Crystal record: MoTi2SSe5 (P3m1)

MoTi2SSe5 was built from MoSn2SSe5 (P3m1; itself made from SnSe2 by substitution) by replacing Sn by Ti.

rVV10: plane-wave DFT, gave the structure

Computing times, on virtual CPUs of a shared Intel Xeon (Granite Rapids) server
Method | k-points | One run
rVV10 | 10×10×2 | 2.2 min on 1 CPU
One run is the wall time to compute the 9-atom cell from scratch, at fixed geometry with those k-points, plus any analysis of its bands, orbitals and charges, which differs between methods.

A machine-learned potential finds that this structure, once disturbed, distorts and gains at least 46 meV per atom. The formation energy's elemental references include the S8 molecule. The density of states is a broadened average over interpolated bands, and can be 20% or more from the value at the Fermi level itself. The geometry comes from the rVV10 functional, which tends to make lattice constants too large, by up to about 3%.

data_MoTi2SSe5
_symmetry_space_group_name_H-M 'P3m1'
_symmetry_Int_Tables_number 156
_cell_length_a 3.489
_cell_length_b 3.489
_cell_length_c 18.336
_cell_angle_alpha 90
_cell_angle_beta 90
_cell_angle_gamma 120
loop_
_atom_site_label
_atom_site_fract_x
_atom_site_fract_y
_atom_site_fract_z
S1 0.6667 0.3333 0.5844
Se1 0.6667 0.3333 0.2505
Se2 0.3333 0.6667 0.0892
Se3 0.3333 0.6667 0.4236
Se4 0.6667 0.3333 0.9097
Se5 0.3333 0.6667 0.7475
Mo1 0 0 0.9994
Ti1 0 0 0.3374
Ti2 0 0 0.6582

Property | rVV10
Formation energy (eV/atom) | −0.901
Volume per atom (Å³) | 21.48
Density of states at E_F (states/eV per atom) | 0.36

It has no band gap in rVV10, and the states at the Fermi level are mainly Ti d, Se p and Mo d.